Crystal record: Hf2W3Pt (R-3m)

Hf2W3Pt was modelled from Hf2V3Pt (R-3m) by replacing V by W.

How was it computed?
Our DFT code relaxed the cell in r2SCAN, with our DFT code's soft PAW datasets, plane waves to 500 eV, Gaussian smearing of 0.1 eV. A copy was also relaxed with the hybrid HSE06 (our DFT code), PBEsol (our DFT code) and the machine-learned potential PET-OMat-S.

Computing times, on virtual CPUs of a shared AMD EPYC server
Method | k-points | One run
r2SCAN (our DFT code) | 8×8×8 | 46 s on 1 CPU
r2SCAN (VASP) | 8×8×8 | not given
PBEsol (our DFT code) | 8×8×8 | 30 s on 1 CPU
MS2 (VASP) | 8×8×8 | not given
mBEEF (VASP) | 8×8×8 | not given
HSE06 (our DFT code) | 7×7×7 | 41 s on 6 CPUs
PET-OMat-S | n/a | under 1 s on 1 CPU
One run is the wall time to compute the 6-atom cell from scratch, at fixed geometry with those k-points, plus any analysis of its bands, orbitals and charges, which differs between methods.

HSE06 tends to make a metal's bands too wide and its moments too large, so a GGA is often nearer to measurement. The density of states is a broadened average over interpolated bands, and can be 20% or more from the value at the Fermi level itself.

Where are the atoms?
data_Hf2W3Pt
_symmetry_space_group_name_H-M 'R-3m'
_symmetry_Int_Tables_number 166
_cell_length_a 5.231
_cell_length_b 5.231
_cell_length_c 13.554
_cell_angle_alpha 90
_cell_angle_beta 90
_cell_angle_gamma 120
loop_
_atom_site_label
_atom_site_fract_x
_atom_site_fract_y
_atom_site_fract_z
W1 0 0.5 0.5
Hf1 0 0 0.3749
Pt1 0 0 0

What does the calculation predict?
Property | r2SCAN | HSE06 | PBEsol | PET-OMat-S
Formation energy (eV/atom) | −0.283 | −0.265 | −0.281 | −0.291
Volume per atom (Å³) | 17.84 | 17.81 | 17.56 | 18.08
Bulk modulus (GPa) | n/a | 235 | 236 | 219
Density of states at E_F (states/eV per atom) | 0.78 | 0.60 | 0.83 | n/a
Shear modulus (GPa) | n/a | 93 | 92 | 81
Debye temperature from elasticity (K) | n/a | 298 | 296 | 278
Highest phonon at Γ (cm⁻¹) | 253 | 253 | 259 | 249

It has no band gap in r2SCAN, and the states at the Fermi level are mainly W d and Hf d. It has none in HSE06 either.

What is known of its stability?
At 0 K, r2SCAN finds no imaginary vibration at the zone centre.